Relaxed structures: WMo2TiSe8

One point defect at a time was put into WMo2TiSe8: Se vacancy (site 4 of 4); Mo vacancy; Ti-on-Mo antisite. The perfect cell has 36 atoms. Its lattice was held, and the atoms relaxed.

A neutral Se vacancy (site 4 of 4) in WMo2TiSe8 (P-6m2), 36-atom cell, relaxed in PBE+D3(BJ) (VASP):
{"group": "P31m", "cell": {"a": 5.743, "c": 25.253}, "sites": [["Mo", "1a", 0, 0, 0.2491], ["Mo", "1a", 0, 0, 0.7506], ["Mo", "2b", "1/3", "2/3", 0.2491], ["Mo", "2b", "1/3", "2/3", 0.7505], ["Se", "1a", 0, 0, 0.0652], ["Se", "1a", 0, 0, 0.433], ["Se", "1a", 0, 0, 0.9344], ["Se", "2b", "1/3", "2/3", 0.0652], ["Se", "2b", "1/3", "2/3", 0.4358], ["Se", "2b", "1/3", "2/3", 0.5664], ["Se", "2b", "1/3", "2/3", 0.9344], ["Se", "3c", 0, 0.6665, 0.8163], ["Se", "3c", 0, 0.6666, 0.3148], ["Se", "3c", 0, 0.6667, 0.1833], ["Se", "3c", 0, 0.6673, 0.6847], ["Ti", "3c", 0, 0.6667, 0.9998], ["W", "3c", 0, 0.6803, 0.5008]]}

A neutral Mo vacancy in WMo2TiSe8 (P-6m2), 36-atom cell, relaxed in PBE+D3(BJ) (VASP):
{"group": "P31m", "cell": {"a": 5.743, "c": 25.253}, "sites": [["Mo", "1a", 0, 0, 0.2487], ["Mo", "2b", "1/3", "2/3", 0.2487], ["Mo", "2b", "1/3", "2/3", 0.7525], ["Se", "1a", 0, 0, 0.0643], ["Se", "1a", 0, 0, 0.4345], ["Se", "1a", 0, 0, 0.5668], ["Se", "1a", 0, 0, 0.9337], ["Se", "2b", "1/3", "2/3", 0.0643], ["Se", "2b", "1/3", "2/3", 0.4343], ["Se", "2b", "1/3", "2/3", 0.567], ["Se", "2b", "1/3", "2/3", 0.9333], ["Se", "3c", 0, 0.6652, 0.6868], ["Se", "3c", 0, 0.6666, 0.1829], ["Se", "3c", 0, 0.6667, 0.3145], ["Se", "3c", 0, 0.6671, 0.8166], ["Ti", "3c", 0, 0.6664, 0.9989], ["W", "3c", 0, 0.6661, 0.5007]]}

A neutral Ti-on-Mo antisite in WMo2TiSe8 (P-6m2), 36-atom cell, relaxed in PBE+D3(BJ) (VASP):
{"group": "P31m", "cell": {"a": 5.743, "c": 25.253}, "sites": [["Mo", "1a", 0, 0, 0.249], ["Mo", "2b", "1/3", "2/3", 0.249], ["Mo", "2b", "1/3", "2/3", 0.7506], ["Se", "1a", 0, 0, 0.0651], ["Se", "1a", 0, 0, 0.4347], ["Se", "1a", 0, 0, 0.5671], ["Se", "1a", 0, 0, 0.9342], ["Se", "2b", "1/3", "2/3", 0.0649], ["Se", "2b", "1/3", "2/3", 0.4346], ["Se", "2b", "1/3", "2/3", 0.5672], ["Se", "2b", "1/3", "2/3", 0.9341], ["Se", "3c", 0, 0.6643, 0.8163], ["Se", "3c", 0, 0.6648, 0.6849], ["Se", "3c", 0, 0.6667, 0.1832], ["Se", "3c", 0, 0.6667, 0.3148], ["Ti", "1a", 0, 0, 0.7506], ["Ti", "3c", 0, 0.6669, 0.9994], ["W", "3c", 0, 0.6665, 0.5009]]}
